Relaxed structures: BeCd3S4

Films of BeCd3S4 with (100) faces were cut to different thicknesses. Each has the bulk's composition, and bare surfaces. Indices refer to the conventional cell of the ordered crystal (I-42m). The in-plane lattice was held at the bulk's, and all atoms relaxed.

The (100) surface of BeCd3S4 (I-42m), 5.6 Å film, relaxed in HSE06:
16
Lattice="11.13 0 0 0 5.6321 0 0 0 18.2317" pbc="T T F"
S 9.666 1.989 6.437
S 1.464 3.643 6.437
Be 0 2.816 7.558
Cd 9.029 0.168 7.759
Cd 2.101 5.465 7.759
Cd 5.565 2.816 7.978
S 6.824 1.085 9.088
S 1.259 1.731 9.144
S 9.871 3.901 9.144
S 4.306 4.547 9.088
Cd 0 0 10.253
Cd 3.464 2.649 10.472
Cd 7.666 2.984 10.472
Be 5.565 0 10.674
S 4.101 0.827 11.794
S 7.029 4.806 11.794

The (100) surface of BeCd3S4 (I-42m), 5.6 Å film, relaxed in PBEsol:
16
Lattice="11.0439 0 0 0 5.5787 0 0 0 18.2317" pbc="T T F"
S 9.534 2.012 6.492
S 1.51 3.567 6.492
Be 0 2.789 7.598
Cd 8.951 0.206 7.855
Cd 5.522 2.789 7.918
Cd 2.093 5.372 7.855
S 6.755 1.058 9.106
S 1.233 1.731 9.126
S 9.811 3.848 9.126
S 4.289 4.52 9.106
Cd 0 0 10.314
Cd 3.429 2.583 10.376
Cd 7.615 2.996 10.376
Be 5.522 0 10.633
S 4.012 0.777 11.74
S 7.032 4.802 11.74

The (100) surface of BeCd3S4 (I-42m), 5.6 Å film, relaxed in r2SCAN:
16
Lattice="11.1221 0 0 0 5.6321 0 0 0 18.2317" pbc="T T F"
S 9.633 2.001 6.448
S 1.489 3.631 6.448
Be 0 2.816 7.55
Cd 9.014 0.192 7.807
Cd 2.108 5.44 7.807
Cd 5.561 2.816 7.936
S 6.81 1.081 9.096
S 1.249 1.735 9.136
S 9.873 3.897 9.136
S 4.312 4.551 9.096
Cd 0 0 10.296
Cd 3.453 2.624 10.425
Cd 7.669 3.008 10.425
Be 5.561 0 10.681
S 4.072 0.815 11.784
S 7.05 4.817 11.784

The (100) surface of BeCd3S4 (I-42m), 5.6 Å film, relaxed in r2SCAN+rVV10:
16
Lattice="11.0675 0 0 0 5.611 0 0 0 18.2317" pbc="T T F"
S 9.56 2.012 6.464
S 1.508 3.599 6.464
Be 0 2.805 7.561
Cd 8.971 0.194 7.825
Cd 2.096 5.417 7.825
Cd 5.534 2.805 7.898
S 6.767 1.077 9.089
S 1.233 1.729 9.143
S 9.835 3.882 9.143
S 4.301 4.534 9.089
Cd 0 0 10.334
Cd 3.437 2.612 10.407
Cd 7.63 2.999 10.407
Be 5.534 0 10.671
S 4.026 0.793 11.767
S 7.042 4.818 11.767

The (100) surface of BeCd3S4 (I-42m), 8.4 Å film, relaxed in HSE06:
24
Lattice="11.13 0 0 0 5.6321 0 0 0 21.0223" pbc="T T F"
S 9.654 2.04 6.173
S 1.476 3.592 6.173
Be 0 2.816 7.328
Cd 9.211 0.16 7.432
Cd 1.919 5.473 7.432
Cd 5.565 2.816 8.542
S 1.174 1.594 8.907
S 9.956 4.038 8.907
S 6.946 1.052 9.254
S 4.184 4.58 9.254
Cd 0 0 10.511
Be 5.565 0 10.511
Cd 2.687 2.816 10.511
Cd 8.443 2.816 10.511
S 4.184 1.052 11.768
S 6.946 4.58 11.768
S 9.956 1.594 12.115
S 1.174 4.038 12.115
Cd 5.565 2.816 12.48
Cd 1.919 0.16 13.591
Cd 9.211 5.473 13.591
Be 0 2.816 13.694
S 1.476 2.04 14.85
S 9.654 3.592 14.85

The (100) surface of BeCd3S4 (I-42m), 8.4 Å film, relaxed in PBEsol:
24
Lattice="11.0439 0 0 0 5.5787 0 0 0 21.0223" pbc="T T F"
S 9.585 2.024 6.199
S 1.459 3.555 6.199
Be 0 2.789 7.387
Cd 9.154 0.18 7.494
Cd 1.89 5.398 7.494
Cd 5.522 2.789 8.61
S 1.164 1.595 8.926
S 9.88 3.983 8.926
S 6.912 1.021 9.252
S 4.132 4.558 9.252
Cd 0 0 10.511
Be 5.522 0 10.511
Cd 2.689 2.789 10.511
Cd 8.355 2.789 10.511
S 4.132 1.021 11.77
S 6.912 4.558 11.77
S 9.88 1.595 12.097
S 1.164 3.983 12.097
Cd 5.522 2.789 12.412
Cd 1.89 0.18 13.528
Cd 9.154 5.398 13.528
Be 0 2.789 13.636
S 1.459 2.024 14.823
S 9.585 3.555 14.823

The (100) surface of BeCd3S4 (I-42m), 8.4 Å film, relaxed in r2SCAN:
24
Lattice="11.1221 0 0 0 5.6321 0 0 0 21.0223" pbc="T T F"
S 9.636 2.04 6.164
S 1.486 3.592 6.164
Be 0 2.816 7.305
Cd 9.202 0.183 7.463
Cd 1.92 5.449 7.463
Cd 5.561 2.816 8.554
S 1.174 1.596 8.907
S 9.948 4.036 8.907
S 6.949 1.046 9.248
S 4.173 4.587 9.248
Cd 0 0 10.511
Be 5.561 0 10.511
Cd 2.685 2.816 10.511
Cd 8.437 2.816 10.511
S 4.173 1.046 11.774
S 6.949 4.587 11.774
S 9.948 1.596 12.115
S 1.174 4.036 12.115
Cd 5.561 2.816 12.468
Cd 1.92 0.183 13.559
Cd 9.202 5.449 13.559
Be 0 2.816 13.717
S 1.486 2.04 14.858
S 9.636 3.592 14.858

The (100) surface of BeCd3S4 (I-42m), 8.4 Å film, relaxed in r2SCAN+rVV10:
24
Lattice="11.0675 0 0 0 5.611 0 0 0 21.0223" pbc="T T F"
S 9.566 2.047 6.179
S 1.501 3.564 6.179
Be 0 2.805 7.313
Cd 9.144 0.193 7.486
Cd 1.924 5.418 7.486
Cd 5.534 2.805 8.541
S 1.166 1.591 8.912
S 9.902 4.02 8.912
S 6.919 1.037 9.248
S 4.149 4.574 9.248
Cd 0 0 10.511
Be 5.534 0 10.511
Cd 2.673 2.805 10.511
Cd 8.394 2.805 10.511
S 4.149 1.037 11.774
S 6.919 4.574 11.774
S 9.902 1.591 12.111
S 1.166 4.02 12.111
Cd 5.534 2.805 12.481
Cd 1.924 0.193 13.536
Cd 9.144 5.418 13.536
Be 0 2.805 13.709
S 1.501 2.047 14.843
S 9.566 3.564 14.843

The (100) surface of BeCd3S4 (I-42m), 11.2 Å film, relaxed in HSE06:
32
Lattice="11.13 0 0 0 5.6321 0 0 0 23.8128" pbc="T T F"
S 9.646 2.054 6.221
S 1.485 3.579 6.221
Be 0 2.816 7.368
Cd 9.204 0.151 7.455
Cd 1.926 5.481 7.455
Cd 5.565 2.816 8.621
S 1.146 1.583 8.953
S 9.984 4.049 8.953
S 6.952 1.003 9.195
S 4.178 4.63 9.195
Cd 8.429 2.745 10.441
Cd 2.701 2.888 10.441
Be 5.565 0 10.487
Cd 0 0 10.573
S 4.307 1.274 11.645
S 6.823 4.358 11.645
S 9.872 1.542 12.167
S 1.258 4.091 12.167
Cd 5.565 2.816 13.24
Be 0 2.816 13.326
Cd 2.864 0.071 13.371
Cd 8.266 5.561 13.371
S 1.387 1.814 14.618
S 9.743 3.819 14.618
S 6.711 1.233 14.86
S 4.419 4.399 14.86
Cd 0 0 15.192
Be 5.565 0 16.444
Cd 3.639 2.665 16.358
Cd 7.491 2.967 16.358
S 4.081 0.762 17.592
S 7.05 4.87 17.592

The (100) surface of BeCd3S4 (I-42m), 11.2 Å film, relaxed in PBEsol:
32
Lattice="11.0439 0 0 0 5.5787 0 0 0 23.8128" pbc="T T F"
S 9.581 2.032 6.255
S 1.463 3.546 6.255
Be 0 2.789 7.436
Cd 9.146 0.168 7.527
Cd 1.898 5.41 7.527
Cd 5.522 2.789 8.721
S 1.135 1.589 8.983
S 9.909 3.99 8.983
S 6.915 0.967 9.206
S 4.129 4.611 9.206
Be 5.522 0 10.503
Cd 8.354 2.701 10.453
Cd 2.69 2.878 10.453
Cd 0 0 10.578
S 4.271 1.272 11.647
S 6.773 4.307 11.647
S 9.793 1.517 12.166
S 1.251 4.061 12.166
Cd 5.522 2.789 13.235
Be 0 2.789 13.31
Cd 2.832 0.089 13.359
Cd 8.212 5.49 13.359
S 1.393 1.822 14.607
S 9.651 3.757 14.607
S 6.657 1.201 14.83
S 4.387 4.378 14.83
Cd 0 0 15.092
Cd 3.624 2.621 16.285
Cd 7.42 2.958 16.285
Be 5.522 0 16.377
S 4.059 0.757 17.558
S 6.985 4.822 17.558

The (100) surface of BeCd3S4 (I-42m), 11.2 Å film, relaxed in r2SCAN:
32
Lattice="11.1221 0 0 0 5.6321 0 0 0 23.8128" pbc="T T F"
S 9.63 2.052 6.213
S 1.492 3.58 6.213
Be 0 2.816 7.347
Cd 9.197 0.17 7.484
Cd 1.926 5.463 7.484
Cd 5.561 2.816 8.648
S 1.142 1.586 8.958
S 9.98 4.046 8.958
S 6.957 0.993 9.185
S 4.165 4.639 9.185
Cd 8.429 2.735 10.439
Cd 2.693 2.897 10.439
Be 5.561 0 10.483
Cd 0 0 10.578
S 4.303 1.28 11.636
S 6.819 4.352 11.636
S 9.864 1.536 12.177
S 1.258 4.096 12.177
Cd 5.561 2.816 13.235
Be 0 2.816 13.33
Cd 2.868 0.081 13.374
Cd 8.254 5.551 13.374
S 1.396 1.823 14.628
S 9.726 3.809 14.628
S 6.703 1.23 14.855
S 4.419 4.402 14.855
Cd 0 0 15.164
Cd 3.635 2.646 16.329
Cd 7.487 2.986 16.329
Be 5.561 0 16.466
S 4.069 0.764 17.6
S 7.053 4.868 17.6

The (100) surface of BeCd3S4 (I-42m), 11.2 Å film, relaxed in r2SCAN+rVV10:
32
Lattice="11.0675 0 0 0 5.611 0 0 0 23.8128" pbc="T T F"
S 9.56 2.061 6.241
S 1.507 3.55 6.241
Be 0 2.805 7.371
Cd 9.145 0.172 7.508
Cd 1.922 5.439 7.508
Cd 5.534 2.805 8.639
S 1.127 1.579 8.975
S 9.94 4.032 8.975
S 6.927 0.982 9.183
S 4.141 4.629 9.183
Cd 8.39 2.714 10.439
Cd 2.677 2.897 10.439
Be 5.534 0 10.481
Cd 0 0 10.597
S 4.277 1.276 11.627
S 6.791 4.335 11.627
S 9.811 1.529 12.186
S 1.257 4.082 12.186
Cd 5.534 2.805 13.216
Be 0 2.805 13.332
Cd 2.856 0.091 13.374
Cd 8.211 5.52 13.374
S 1.393 1.823 14.63
S 9.674 3.788 14.63
S 6.661 1.226 14.838
S 4.406 4.385 14.838
Cd 0 0 15.174
Cd 3.612 2.634 16.305
Cd 7.456 2.977 16.305
Be 5.534 0 16.442
S 4.027 0.744 17.572
S 7.041 4.867 17.572

The (100) surface of BeCd3S4 (I-42m), 14.0 Å film, relaxed in HSE06:
40
Lattice="11.13 0 0 0 5.6321 0 0 0 26.6034" pbc="T T F"
S 9.619 2.083 6.205
S 1.511 3.549 6.205
Be 0 2.816 7.337
Cd 9.201 0.177 7.443
Cd 1.929 5.455 7.443
Cd 5.565 2.816 8.611
S 1.147 1.563 8.927
S 9.983 4.069 8.927
S 6.947 1.002 9.2
S 4.183 4.63 9.2
Cd 2.719 2.845 10.408
Cd 8.411 2.787 10.408
Be 5.565 0 10.504
Cd 0 0 10.574
S 4.332 1.277 11.681
S 6.798 4.355 11.681
S 9.861 1.597 12.103
S 1.269 4.035 12.103
Cd 2.826 0 13.302
Cd 8.304 0 13.302
Be 0 2.816 13.302
Cd 5.565 2.816 13.302
S 1.269 1.597 14.5
S 9.861 4.035 14.5
S 6.798 1.277 14.922
S 4.332 4.355 14.922
Cd 0 0 16.03
Be 5.565 0 16.099
Cd 2.719 2.787 16.195
Cd 8.411 2.845 16.195
S 4.183 1.002 17.403
S 6.947 4.63 17.403
S 9.983 1.563 17.677
S 1.147 4.069 17.677
Cd 5.565 2.816 17.993
Cd 1.929 0.177 19.16
Cd 9.201 5.455 19.16
Be 0 2.816 19.267
S 1.511 2.083 20.398
S 9.619 3.549 20.398

The (100) surface of BeCd3S4 (I-42m), 14.0 Å film, relaxed in PBEsol:
40
Lattice="11.0439 0 0 0 5.5787 0 0 0 26.6034" pbc="T T F"
S 9.544 2.071 6.262
S 1.5 3.508 6.262
Be 0 2.789 7.422
Cd 9.145 0.198 7.532
Cd 1.899 5.381 7.532
Cd 5.522 2.789 8.714
S 1.131 1.563 8.973
S 9.913 4.015 8.973
S 6.91 0.969 9.223
S 4.134 4.61 9.223
Cd 2.71 2.829 10.428
Cd 8.334 2.75 10.428
Be 5.522 0 10.53
Cd 0 0 10.606
S 4.297 1.271 11.696
S 6.747 4.308 11.696
S 9.778 1.582 12.114
S 1.266 3.997 12.114
Cd 2.807 0 13.302
Cd 8.237 0 13.302
Be 0 2.789 13.302
Cd 5.522 2.789 13.302
S 1.266 1.582 14.49
S 9.778 3.997 14.49
S 6.747 1.271 14.907
S 4.297 4.308 14.907
Cd 0 0 15.998
Be 5.522 0 16.073
Cd 2.71 2.75 16.176
Cd 8.334 2.829 16.176
S 4.134 0.969 17.38
S 6.91 4.61 17.38
S 9.913 1.563 17.631
S 1.131 4.015 17.631
Cd 5.522 2.789 17.89
Cd 1.899 0.198 19.072
Cd 9.145 5.381 19.072
Be 0 2.789 19.181
S 1.5 2.071 20.342
S 9.544 3.508 20.342

The (100) surface of BeCd3S4 (I-42m), 14.0 Å film, relaxed in r2SCAN:
40
Lattice="11.1221 0 0 0 5.6321 0 0 0 26.6034" pbc="T T F"
S 9.602 2.083 6.198
S 1.52 3.55 6.198
Be 0 2.816 7.314
Cd 9.196 0.198 7.474
Cd 1.927 5.435 7.474
Cd 5.561 2.816 8.634
S 1.14 1.563 8.932
S 9.982 4.069 8.932
S 6.952 0.993 9.19
S 4.171 4.639 9.19
Cd 2.716 2.848 10.4
Cd 8.406 2.784 10.4
Be 5.561 0 10.501
Cd 0 0 10.586
S 4.331 1.282 11.677
S 6.791 4.35 11.677
S 9.847 1.598 12.107
S 1.275 4.035 12.107
Cd 2.833 0 13.302
Cd 8.289 0 13.302
Be 0 2.816 13.302
Cd 5.561 2.816 13.302
S 1.275 1.598 14.497
S 9.847 4.035 14.497
S 6.791 1.282 14.927
S 4.331 4.35 14.927
Cd 0 0 16.018
Be 5.561 0 16.102
Cd 2.716 2.784 16.203
Cd 8.406 2.848 16.203
S 4.171 0.993 17.413
S 6.952 4.639 17.413
S 9.982 1.563 17.671
S 1.14 4.069 17.671
Cd 5.561 2.816 17.969
Cd 1.927 0.198 19.13
Cd 9.196 5.435 19.13
Be 0 2.816 19.289
S 1.52 2.083 20.406
S 9.602 3.55 20.406

The (100) surface of BeCd3S4 (I-42m), 14.0 Å film, relaxed in r2SCAN+rVV10:
40
Lattice="11.0675 0 0 0 5.611 0 0 0 26.6034" pbc="T T F"
S 9.546 2.078 6.223
S 1.522 3.533 6.223
Be 0 2.805 7.342
Cd 9.144 0.193 7.498
Cd 1.924 5.418 7.498
Cd 5.534 2.805 8.628
S 1.127 1.56 8.954
S 9.941 4.051 8.954
S 6.921 0.982 9.192
S 4.146 4.629 9.192
Cd 2.705 2.843 10.404
Cd 8.362 2.768 10.404
Be 5.534 0 10.503
Cd 0 0 10.608
S 4.313 1.28 11.676
S 6.755 4.331 11.676
S 9.792 1.592 12.115
S 1.275 4.019 12.115
Cd 2.83 0 13.302
Cd 8.237 0 13.302
Be 0 2.805 13.302
Cd 5.534 2.805 13.302
S 1.275 1.592 14.488
S 9.792 4.019 14.488
S 6.755 1.28 14.927
S 4.313 4.331 14.927
Cd 0 0 15.996
Be 5.534 0 16.1
Cd 2.705 2.768 16.2
Cd 8.362 2.843 16.2
S 4.146 0.982 17.411
S 6.921 4.629 17.411
S 9.941 1.56 17.65
S 1.127 4.051 17.65
Cd 5.534 2.805 17.975
Cd 1.924 0.193 19.105
Cd 9.144 5.418 19.105
Be 0 2.805 19.261
S 1.522 2.078 20.381
S 9.546 3.533 20.381
